Relaxed structures: Cr2Al

In Cr2Al, one Al atom in 9 was replaced by Ga or In. All runs used one cell of 27 atoms, in which the atoms and the lattice relaxed.

Cr2Al (I4/mmm), relaxed in HSE03:
{"group": "I4/mmm", "cell": {"a": 2.904, "c": 8.7}, "sites": [["Al", "2a", 0, 0, 0], ["Cr", "4e", 0, 0, 0.3139]]}

Ga substituting for Al in Cr2Al (I4/mmm), 1 in 9, relaxed in r2SCAN:
{"group": "I4/mmm", "cell": {"a": 8.793, "c": 8.615}, "sites": [["Al", "8h", 0.1662, 0.1662, 0.5], ["Al", "8i", 0, 0.3356, 0], ["Cr", "4e", 0, 0, 0.3142], ["Cr", "16m", 0.1667, 0.1667, 0.1839], ["Cr", "16n", 0, 0.3328, 0.3149], ["Ga", "2a", 0, 0, 0]]}

Ga substituting for Al in Cr2Al (I4/mmm), 1 in 9, relaxed in PBEsol:
{"group": "I4/mmm", "cell": {"a": 8.773, "c": 8.551}, "sites": [["Al", "8h", 0.1662, 0.1662, 0.5], ["Al", "8i", 0, 0.3354, 0], ["Cr", "4e", 0, 0, 0.3141], ["Cr", "16m", 0.1666, 0.1666, 0.1837], ["Cr", "16n", 0, 0.3328, 0.315], ["Ga", "2a", 0, 0, 0]]}

Ga substituting for Al in Cr2Al (I4/mmm), 1 in 9, relaxed in HSE03:
{"group": "I4/mmm", "cell": {"a": 8.716, "c": 8.686}, "sites": [["Al", "8h", 0.1663, 0.1663, 0.5], ["Al", "8i", 0, 0.3351, 0], ["Cr", "4e", 0, 0, 0.3134], ["Cr", "16m", 0.1667, 0.1667, 0.1857], ["Cr", "16n", 0, 0.3329, 0.3138], ["Ga", "2a", 0, 0, 0]]}

Ga substituting for Al in Cr2Al (I4/mmm), 1 in 9, relaxed in HSE06:
{"group": "I4/mmm", "cell": {"a": 8.708, "c": 8.683}, "sites": [["Al", "8h", 0.1663, 0.1663, 0.5], ["Al", "8i", 0, 0.3351, 0], ["Cr", "4e", 0, 0, 0.3133], ["Cr", "16m", 0.1668, 0.1668, 0.1857], ["Cr", "16n", 0, 0.3329, 0.3138], ["Ga", "2a", 0, 0, 0]]}

In substituting for Al in Cr2Al (I4/mmm), 1 in 9, relaxed in r2SCAN:
{"group": "I4/mmm", "cell": {"a": 8.824, "c": 8.723}, "sites": [["Al", "8h", 0.1665, 0.1665, 0.5], ["Al", "8i", 0, 0.3367, 0], ["Cr", "4e", 0, 0, 0.3205], ["Cr", "16m", 0.1692, 0.1692, 0.1886], ["Cr", "16n", 0, 0.3337, 0.3157], ["In", "2a", 0, 0, 0]]}

In substituting for Al in Cr2Al (I4/mmm), 1 in 9, relaxed in PBEsol:
{"group": "I4/mmm", "cell": {"a": 8.805, "c": 8.653}, "sites": [["Al", "8h", 0.1666, 0.1666, 0.5], ["Al", "8i", 0, 0.3364, 0], ["Cr", "4e", 0, 0, 0.3209], ["Cr", "16m", 0.1692, 0.1692, 0.1885], ["Cr", "16n", 0, 0.3337, 0.3158], ["In", "2a", 0, 0, 0]]}

In substituting for Al in Cr2Al (I4/mmm), 1 in 9, relaxed in HSE03:
{"group": "I4/mmm", "cell": {"a": 8.748, "c": 8.79}, "sites": [["Al", "8h", 0.166, 0.166, 0.5], ["Al", "8i", 0, 0.337, 0], ["Cr", "4e", 0, 0, 0.3183], ["Cr", "16m", 0.1693, 0.1693, 0.1898], ["Cr", "16n", 0, 0.3336, 0.3145], ["In", "2a", 0, 0, 0]]}

In substituting for Al in Cr2Al (I4/mmm), 1 in 9, relaxed in HSE06:
{"group": "I4/mmm", "cell": {"a": 8.74, "c": 8.788}, "sites": [["Al", "8h", 0.166, 0.166, 0.5], ["Al", "8i", 0, 0.337, 0], ["Cr", "4e", 0, 0, 0.3183], ["Cr", "16m", 0.1694, 0.1694, 0.1898], ["Cr", "16n", 0, 0.3336, 0.3145], ["In", "2a", 0, 0, 0]]}
